Relaxed structures: Zr2Pd3AlCl2

Hydrostatic pressure was applied to Zr2Pd3AlCl2. The atoms and the lattice relaxed at each pressure.

Zr2Pd3AlCl2 (I-4m2), at 0.5 GPa, relaxed in PBE+D3(BJ):
{"group": "I-4m2", "cell": {"a": 3.481, "c": 26.036}, "sites": [["Al", "2b", 0, 0, 0.5], ["Cl", "4e", 0, 0, 0.2003], ["Pd", "2a", 0, 0, 0], ["Pd", "4f", 0, 0.5, 0.5809], ["Zr", "4f", 0, 0.5, 0.1276]]}

Zr2Pd3AlCl2 (I-4m2), at 1 GPa, relaxed in PBE+D3(BJ):
{"group": "I-4m2", "cell": {"a": 3.475, "c": 25.886}, "sites": [["Al", "2b", 0, 0, 0.5], ["Cl", "4e", 0, 0, 0.2012], ["Pd", "2a", 0, 0, 0], ["Pd", "4f", 0, 0.5, 0.5813], ["Zr", "4f", 0, 0.5, 0.1282]]}

Zr2Pd3AlCl2 (I-4m2), at 1.5 GPa, relaxed in PBE+D3(BJ):
{"group": "I-4m2", "cell": {"a": 3.471, "c": 25.754}, "sites": [["Al", "2b", 0, 0, 0.5], ["Cl", "4e", 0, 0, 0.202], ["Pd", "2a", 0, 0, 0], ["Pd", "4f", 0, 0.5, 0.5817], ["Zr", "4f", 0, 0.5, 0.1288]]}

Zr2Pd3AlCl2 (I-4m2), at 2 GPa, relaxed in PBE+D3(BJ):
{"group": "I-4m2", "cell": {"a": 3.466, "c": 25.632}, "sites": [["Al", "2b", 0, 0, 0.5], ["Cl", "4e", 0, 0, 0.2028], ["Pd", "2a", 0, 0, 0], ["Pd", "4f", 0, 0.5, 0.582], ["Zr", "4f", 0, 0.5, 0.1293]]}
